Relaxed structures: NbMoN2

In NbMoN2, one N atom in 16 was replaced by C or O. All runs used one cell of 32 atoms, in which the atoms and the lattice relaxed.

C substituting for N in NbMoN2 (P63/mmc), 1 in 16, relaxed in PBE (VASP):
{"group": "P3m1", "cell": {"a": 5.79, "c": 11.563}, "sites": [["C", "1a", 0, 0, 0.3675], ["Mo", "1b", "1/3", "2/3", 0.2503], ["Mo", "1b", "1/3", "2/3", 0.7498], ["Mo", "3d", 0.3327, 0.1663, 0.2502], ["Mo", "3d", 0.3333, 0.1667, 0.7501], ["N", "1a", 0, 0, 0.1321], ["N", "1c", "2/3", "1/3", 0.6336], ["N", "1c", "2/3", "1/3", 0.8684], ["N", "3d", 0.0021, 0.5011, 0.1319], ["N", "3d", 0.1666, 0.3332, 0.6319], ["N", "3d", 0.1667, 0.3334, 0.8679], ["N", "3d", 0.5003, 0.0005, 0.3677], ["Nb", "1b", "1/3", "2/3", 0], ["Nb", "1b", "1/3", "2/3", 0.4999], ["Nb", "3d", 0.3329, 0.1665, 0.4996], ["Nb", "3d", 0.3334, 0.1667, 0]]}

O substituting for N in NbMoN2 (P63/mmc), 1 in 16, relaxed in PBE (VASP):
{"group": "P3m1", "cell": {"a": 5.779, "c": 11.615}, "sites": [["Mo", "1b", "1/3", "2/3", 0.2489], ["Mo", "1b", "1/3", "2/3", 0.7502], ["Mo", "3d", 0.3327, 0.1663, 0.7505], ["Mo", "3d", 0.3385, 0.1693, 0.2479], ["N", "1a", 0, 0, 0.1338], ["N", "1c", "2/3", "1/3", 0.6323], ["N", "1c", "2/3", "1/3", 0.8675], ["N", "3d", 0.1667, 0.3334, 0.8677], ["N", "3d", 0.1668, 0.3336, 0.633], ["N", "3d", 0.5006, 0.0013, 0.3673], ["N", "3d", 0.5007, 0.0014, 0.1307], ["Nb", "1b", "1/3", "2/3", 0.4991], ["Nb", "1b", "1/3", "2/3", 0.9989], ["Nb", "3d", 0.3324, 0.1662, 0.9997], ["Nb", "3d", 0.3409, 0.1705, 0.502], ["O", "1a", 0, 0, 0.3728]]}
